Relaxed structures: MgNi2

In MgNi2, every Mg atom was replaced by Li or Cd. Each began in the structure of MgNi2, and the atoms and the lattice relaxed within its symmetry.

MgNi2 (Pnma), relaxed in BEEF-vdW (VASP):
{"group": "Pnma", "cell": {"a": 5.235, "b": 3.82, "c": 7.812}, "sites": [["Mg", "4c", 0.1419, 0.25, 0.9042], ["Ni", "4c", 0.1044, 0.25, 0.2543], ["Ni", "4c", 0.1271, 0.25, 0.5764]]}

MgNi2 (Pnma), relaxed in r2SCAN+rVV10 (our DFT code):
{"group": "Pnma", "cell": {"a": 5.126, "b": 3.727, "c": 7.664}, "sites": [["Mg", "4c", 0.1382, 0.25, 0.9043], ["Ni", "4c", 0.1085, 0.25, 0.2554], ["Ni", "4c", 0.1232, 0.25, 0.5767]]}

MgNi2 (Pnma), relaxed in HSE12s (our DFT code):
{"group": "Pnma", "cell": {"a": 5.137, "b": 3.774, "c": 7.613}, "sites": [["Mg", "4c", 0.1503, 0.25, 0.9024], ["Ni", "4c", 0.0975, 0.25, 0.2496], ["Ni", "4c", 0.1343, 0.25, 0.5755]]}

LiNi2 (Imma), spin-polarized, unstable to distortion according to a learned potential, relaxed in PBEsol (our DFT code):
{"group": "Imma", "cell": {"a": 3.933, "b": 4.727, "c": 6.747}, "sites": [["Li", "4e", 0, 0.25, 0.6718], ["Ni", "4a", 0, 0, 0], ["Ni", "4e", 0, 0.25, 0.3343]]}

LiNi2 (Imma), spin-polarized, unstable to distortion according to a learned potential, relaxed in r2SCAN+rVV10 (our DFT code):
{"group": "Imma", "cell": {"a": 3.942, "b": 4.734, "c": 6.753}, "sites": [["Li", "4e", 0, 0.25, 0.6707], ["Ni", "4a", 0, 0, 0], ["Ni", "4e", 0, 0.25, 0.3334]]}

LiNi2 (Imma), spin-polarized, unstable to distortion according to a learned potential, relaxed in HSE06 (our DFT code):
{"group": "Imma", "cell": {"a": 4.077, "b": 4.729, "c": 6.956}, "sites": [["Li", "4e", 0, 0.25, 0.6696], ["Ni", "4a", 0, 0, 0], ["Ni", "4e", 0, 0.25, 0.3346]]}

LiNi2 (Imma), spin-polarized, unstable to distortion according to a learned potential, relaxed in HSE12s (our DFT code) (doubtful):
{"group": "Imma", "cell": {"a": 4.319, "b": 4.978, "c": 7.359}, "sites": [["Li", "4e", 0, 0.25, 0.6672], ["Ni", "4a", 0, 0, 0], ["Ni", "4e", 0, 0.25, 0.3305]]}

CdNi2 (Pnma), spin-polarized, relaxed in PBEsol (our DFT code):
{"group": "Pnma", "cell": {"a": 5.269, "b": 3.797, "c": 7.805}, "sites": [["Cd", "4c", 0.1367, 0.25, 0.9082], ["Ni", "4c", 0.1047, 0.25, 0.2588], ["Ni", "4c", 0.1221, 0.25, 0.5776]]}

CdNi2 (Pnma), spin-polarized, relaxed in BEEF-vdW (VASP):
{"group": "Pnma", "cell": {"a": 5.411, "b": 3.912, "c": 8.004}, "sites": [["Cd", "4c", 0.1382, 0.25, 0.9076], ["Ni", "4c", 0.101, 0.25, 0.2599], ["Ni", "4c", 0.1227, 0.25, 0.5769]]}

CdNi2 (Pnma), spin-polarized, relaxed in r2SCAN+rVV10 (our DFT code):
{"group": "Pnma", "cell": {"a": 5.272, "b": 3.801, "c": 7.814}, "sites": [["Cd", "4c", 0.1369, 0.25, 0.9083], ["Ni", "4c", 0.1054, 0.25, 0.2587], ["Ni", "4c", 0.1223, 0.25, 0.5781]]}

LiNi2 (Pnma), held on the lattice of MgNi2, spin-polarized, relaxed in r2SCAN (our DFT code):
{"group": "Pnma", "cell": {"a": 5.143, "b": 3.742, "c": 7.688}, "sites": [["Li", "4c", 0.0933, 0.25, 0.9126], ["Ni", "4c", 0.0815, 0.25, 0.5842], ["Ni", "4c", 0.1632, 0.25, 0.266]]}

LiNi2 (Pnma), held on the lattice of MgNi2, spin-polarized, relaxed in PBEsol (our DFT code):
{"group": "Pnma", "cell": {"a": 5.138, "b": 3.728, "c": 7.678}, "sites": [["Li", "4c", 0.0976, 0.25, 0.9157], ["Ni", "4c", 0.0846, 0.25, 0.5865], ["Ni", "4c", 0.16, 0.25, 0.267]]}

LiNi2 (Pnma), held on the lattice of MgNi2, spin-polarized, relaxed in r2SCAN+rVV10 (our DFT code):
{"group": "Pnma", "cell": {"a": 5.126, "b": 3.727, "c": 7.664}, "sites": [["Li", "4c", 0.0932, 0.25, 0.9134], ["Ni", "4c", 0.0821, 0.25, 0.5846], ["Ni", "4c", 0.1638, 0.25, 0.2657]]}

LiNi2 (Pnma), held on the lattice of MgNi2, spin-polarized, relaxed in HSE06 (our DFT code) (doubtful):
{"group": "Pnma", "cell": {"a": 5.148, "b": 3.773, "c": 7.649}, "sites": [["Li", "4c", 0.098, 0.25, 0.9074], ["Ni", "4c", 0.0893, 0.25, 0.5758], ["Ni", "4c", 0.1797, 0.25, 0.2518]]}

LiNi2 (Pnma), held on the lattice of MgNi2, spin-polarized, relaxed in HSE12s (our DFT code) (doubtful):
{"group": "Pnma", "cell": {"a": 5.137, "b": 3.774, "c": 7.612}, "sites": [["Li", "4c", 0.1148, 0.25, 0.9245], ["Ni", "4c", 0.1023, 0.25, 0.5913], ["Ni", "4c", 0.1552, 0.25, 0.2552]]}
